Crystal record: Ta2ReMoP4 (P3m1)

This crystal was built from Ta2WMoP4 (P3m1; itself made from MoP by substitution) by replacing W by Re.

VASP relaxed the cell in r2SCAN, with PBE PAW potentials (P, Mo_sv, Ta_pv, Re), a 450 eV cutoff, Gaussian smearing of 0.1 eV. A copy was also relaxed with the machine-learned potential PET-OMat-S.

Computing times, on virtual CPUs of a shared Intel Xeon server
Method | k-points | One run
r2SCAN (VASP) | 13×13×3 | not given
r2SCAN (GPAW) | 13×13×3 | 4 min on 4 CPUs
rSCAN (VASP) | 13×13×3 | not given
PET-OMat-S | n/a | under 1 s on 1 CPU
One run is the wall time to compute the 8-atom cell from scratch, at fixed geometry with those k-points, plus any analysis of its bands, orbitals and charges, which differs between methods.

The formation energy's elemental references include orthorhombic P. The density of states is a broadened average over interpolated bands, and can be 20% or more from the value at the Fermi level itself.

The crystal is trigonal (P3m1). Its primitive cell in POSCAR format:
Ta2ReMoP4
1.0
1.6412 -2.8427 0
-3.2824 0 0
0 0 -12.8524
P Mo Ta Re
4 1 2 1
Direct
0.3333 0.6667 0.8735
0.3333 0.6667 0.6168
0.3333 0.6667 0.3776
0.3333 0.6667 0.1323
0 0 0.2577
0 0 0.0039
0 0 0.7429
0 0 0.4953

Formation energy (eV/atom): r2SCAN gives −0.694, PET-OMat-S gives −0.662
Volume per atom (Å³): r2SCAN gives 14.99, PET-OMat-S gives 15.10
Bulk modulus (GPa): PET-OMat-S gives 210
Density of states at E_F (states/eV per atom): r2SCAN gives 0.40

It has no band gap in r2SCAN, and the states at the Fermi level are mainly Re d, Ta d and Mo d.

At 0 K, PET-OMat-S finds no imaginary vibration in a supercell of 32 atoms.